Monoclinic Cs4Ni2O5 from first principles

The starting structure is that of Rb4Fe2O5 (C2/c), with Fe replaced by Ni, and Rb replaced by Cs.

VASP relaxed the atoms and the lattice in PBE+U, with PBE PAW potentials (O, Ni_pv, Cs_sv), a 520 eV cutoff, Gaussian smearing of 0.05 eV, U = 6.2 eV on Ni d and 4×4×3 k-points along the computed cell's own vectors. r2SCAN was run once at that geometry, with no U, from the same starting spins. The spins are collinear and spin–orbit coupling is left out, so no moment has an orbital part. An atom's moment is the part within a sphere round it, so the atoms' moments needn't add up to the cell's. In a test, such moments on V to Ni lay typically 0.2 to 0.4 μB from measured ordered moments. In a test, a search of spin orders like the one below ended with antiparallel spins for three in four known antiferromagnets, and with parallel ones for seven in eight ferromagnets.

Computing times, on virtual CPUs of a shared Intel Xeon server
Method | k-points | Work | Runs | Total CPU time
PBE+U (VASP) | 4×4×3 | 1 cell of 22 atoms, relaxed | 12 | 17 h
r2SCAN (VASP) | 4×4×3 | 1 cell of 22 atoms, fixed geometry | 1 | 2.4 h
A total includes any relaxation, mostly from another method's geometry, and further runs for band edges, spin states, other properties or references, whose cells and meshes can differ.

The PBE+U formation energy is against the pure elements, each relaxed by the same method but with no U on Ni. It includes the fitted corrections of Wang et al. (2021) that the Materials Project uses: −0.687 eV for each O and −2.541 eV for each Ni. In a test on known compounds, such values lay typically 0.05 eV per atom from measured enthalpies, and over 0.18 in one case of ten. It doesn't show whether the crystal is stable against other compounds.

The crystal is monoclinic (C2/c). Its 22-atom cell in JSON:
{"lattice_angstrom": [[3.7224, -9.0117, -0.1417], [3.7224, 9.0117, -0.1417], [-2.1054, 0.0, 7.5386]], "species": ["O", "O", "O", "O", "O", "O", "O", "O", "O", "O", "Ni", "Ni", "Ni", "Ni", "Cs", "Cs", "Cs", "Cs", "Cs", "Cs", "Cs", "Cs"], "fractional": [[0.3618, 0.1971, 0.0311], [0.9673, 0.2712, 0.1483], [0.1971, 0.3618, 0.5311], [0.0327, 0.7288, 0.8517], [0.2712, 0.9673, 0.6483], [0.5, 0.0, 0.0], [0.8029, 0.6382, 0.4689], [0.7288, 0.0327, 0.3517], [0.6382, 0.8029, 0.9689], [0.0, 0.5, 0.5], [0.9915, 0.3084, 0.4017], [0.3084, 0.9915, 0.9017], [0.0085, 0.6916, 0.5983], [0.6916, 0.0085, 0.0983], [0.5366, 0.4634, 0.75], [0.4634, 0.5366, 0.25], [0.9838, 0.0162, 0.75], [0.0162, 0.9838, 0.25], [0.8395, 0.4768, 0.1196], [0.5232, 0.1605, 0.3804], [0.4768, 0.8395, 0.6196], [0.1605, 0.5232, 0.8804]]}

Spin moments in μB, in the same order of atoms:
PBE+U: 0.28 0.00 0.28 0.00 0.00 0.00 −0.28 0.00 −0.28 0.00 1.97 1.97 −1.97 −1.97 0.00 0.00 0.00 0.00 0.00 0.00 0.00 0.00
r2SCAN: 0.32 0.00 0.32 0.00 0.00 0.00 −0.32 0.00 −0.32 0.00 1.76 1.76 −1.76 −1.76 0.00 0.00 0.00 0.00 0.00 0.00 0.00 0.00

Net spin moment of the 22-atom cell: PBE+U gives 0.00 μB, r2SCAN gives 0.00 μB
Formation energy: PBE+U gives −1.280 eV/atom
Volume: PBE+U gives 22.75 Å³ per atom

In PBE+U the state given has antiparallel spins that cancel, and a gap at the computed k-points. Its spins started with sizes of 1 μB on Ni. The crystal was first relaxed from a start with parallel spins, and two other patterns of signs were then tried at that geometry. The lower lay 78 meV per atom of Ni below the first state, so it was relaxed in its turn and is the one given. The first had parallel spins, with a net moment of 12.00 μB for this cell. An order that wasn't tried may lie lower. The relaxation kept the symmetry of the atoms and their starting spins. Any distortions of under 0.02 Å were then averaged out.